Relaxed structures: La2O3

In La2O3, every La atom was replaced by Sc, Ga, Y or In. Each began in the structure of La2O3, and the atoms and the lattice relaxed within its symmetry.

Sc2O3 (Ia-3), relaxed in r2SCAN (VASP):
{"group": "Ia-3", "cell": {"a": 9.866}, "sites": [["O", "48e", 0.1085, 0.1545, 0.6188], ["Sc", "8b", 0.25, 0.25, 0.25], ["Sc", "24d", 0, 0.25, 0.4642]]}

Y2O3 (Ia-3), held on the lattice of La2O3, relaxed in r2SCAN (VASP):
{"group": "Ia-3", "cell": {"a": 11.366}, "sites": [["O", "48e", 0.1158, 0.119, 0.3496], ["Y", "8b", 0.25, 0.25, 0.25], ["Y", "24d", 0, 0.25, 0.4561]]}

Y2O3 (Ia-3), held on the lattice of La2O3, relaxed in PBEsol (VASP):
{"group": "Ia-3", "cell": {"a": 11.275}, "sites": [["O", "48e", 0.1165, 0.1189, 0.3503], ["Y", "8b", 0.25, 0.25, 0.25], ["Y", "24d", 0, 0.25, 0.4556]]}
